Relaxed structures: AlB5N4P2

In AlB5N4P2, every P atom was replaced by As or Sb. Each began in the structure of AlB5N4P2, and the atoms and the lattice relaxed within its symmetry.

AlB5N4P2 (Cm), unstable to distortion according to a learned potential, relaxed in PBEsol (VASP):
{"group": "Cm", "cell": {"a": 13.774, "b": 2.801, "c": 8.971, "beta": 129.3}, "sites": [["Al", "2a", 0.1102, 0.5, 0.349], ["B", "2a", 0.1561, 0.5, 0.7576], ["B", "2a", 0.2808, 0, 0.0643], ["B", "2a", 0.3912, 0, 0.6964], ["B", "2a", 0.3934, 0.5, 0.3734], ["B", "2a", 0.4824, 0.5, 0.9945], ["N", "2a", 0.0476, 0, 0.1916], ["N", "2a", 0.24, 0.5, 0.9623], ["N", "2a", 0.3594, 0, 0.2692], ["N", "2a", 0.4498, 0, 0.893], ["P", "2a", 0.0892, 0, 0.5861], ["P", "2a", 0.3333, 0.5, 0.5292]]}

AlB5N4P2 (Cm), unstable to distortion according to a learned potential, relaxed in r2SCAN (VASP):
{"group": "Cm", "cell": {"a": 13.896, "b": 2.808, "c": 8.941, "beta": 129.05}, "sites": [["Al", "2a", 0.1126, 0.5, 0.3478], ["B", "2a", 0.1551, 0.5, 0.7569], ["B", "2a", 0.2802, 0, 0.0642], ["B", "2a", 0.3898, 0, 0.696], ["B", "2a", 0.3929, 0.5, 0.3734], ["B", "2a", 0.4836, 0.5, 0.9958], ["N", "2a", 0.05, 0, 0.1929], ["N", "2a", 0.2392, 0.5, 0.9614], ["N", "2a", 0.3588, 0, 0.2685], ["N", "2a", 0.4498, 0, 0.8931], ["P", "2a", 0.0884, 0, 0.5866], ["P", "2a", 0.3328, 0.5, 0.5302]]}

AlB5N4P2 (Cm), unstable to distortion according to a learned potential, relaxed in LDA (CP2K):
{"group": "Cm", "cell": {"a": 13.588, "b": 2.781, "c": 8.908, "beta": 129.27}, "sites": [["Al", "2a", 0.1089, 0.5, 0.3471], ["B", "2a", 0.1562, 0.5, 0.7577], ["B", "2a", 0.281, 0, 0.0648], ["B", "2a", 0.3913, 0, 0.6961], ["B", "2a", 0.3938, 0.5, 0.3745], ["B", "2a", 0.4819, 0.5, 0.9939], ["N", "2a", 0.0473, 0, 0.1914], ["N", "2a", 0.2403, 0.5, 0.9628], ["N", "2a", 0.3599, 0, 0.27], ["N", "2a", 0.4495, 0, 0.8927], ["P", "2a", 0.0902, 0, 0.5867], ["P", "2a", 0.333, 0.5, 0.5291]]}

AlB5N4Sb2 (Cm), unstable to distortion according to a learned potential, relaxed in r2SCAN (VASP):
{"group": "Cm", "cell": {"a": 15.563, "b": 2.721, "c": 9.904, "beta": 127.0}, "sites": [["Al", "2a", 0.1188, 0.5, 0.8909], ["B", "2a", 0.0167, 0, 0.0103], ["B", "2a", 0.0937, 0.5, 0.4012], ["B", "2a", 0.2485, 0, 0.4555], ["B", "2a", 0.3755, 0.5, 0.4341], ["B", "2a", 0.4831, 0, 0.1913], ["N", "2a", 0.0614, 0, 0.9225], ["N", "2a", 0.2023, 0.5, 0.453], ["N", "2a", 0.3389, 0, 0.4519], ["N", "2a", 0.4955, 0, 0.0594], ["Sb", "2a", 0.0643, 0, 0.5823], ["Sb", "2a", 0.3346, 0.5, 0.1475]]}

AlB5N4Sb2 (Cm), unstable to distortion according to a learned potential, relaxed in LDA (CP2K):
{"group": "Cm", "cell": {"a": 15.404, "b": 2.701, "c": 9.79, "beta": 127.52}, "sites": [["Al", "2a", 0.1176, 0.5, 0.8891], ["B", "2a", 0.0157, 0, 0.0104], ["B", "2a", 0.0944, 0.5, 0.4048], ["B", "2a", 0.2495, 0, 0.4568], ["B", "2a", 0.3756, 0.5, 0.4309], ["B", "2a", 0.4818, 0, 0.192], ["N", "2a", 0.0605, 0, 0.9215], ["N", "2a", 0.2039, 0.5, 0.4557], ["N", "2a", 0.3392, 0, 0.4493], ["N", "2a", 0.4948, 0, 0.0593], ["Sb", "2a", 0.0655, 0, 0.5834], ["Sb", "2a", 0.3349, 0.5, 0.1467]]}

AlB5N4As2 (Cm), held on the lattice of AlB5N4P2, relaxed in PBEsol (VASP):
{"group": "Cm", "cell": {"a": 13.774, "b": 2.802, "c": 8.969, "beta": 129.29}, "sites": [["Al", "2a", 0.0982, 0.5, 0.3399], ["As", "2a", 0.0965, 0, 0.5835], ["As", "2a", 0.3239, 0.5, 0.5109], ["B", "2a", 0.1539, 0.5, 0.773], ["B", "2a", 0.2822, 0, 0.0703], ["B", "2a", 0.3964, 0, 0.7006], ["B", "2a", 0.3996, 0.5, 0.3719], ["B", "2a", 0.4825, 0.5, 0.9927], ["N", "2a", 0.0394, 0, 0.1849], ["N", "2a", 0.2398, 0.5, 0.9729], ["N", "2a", 0.3672, 0, 0.272], ["N", "2a", 0.4537, 0, 0.894]]}
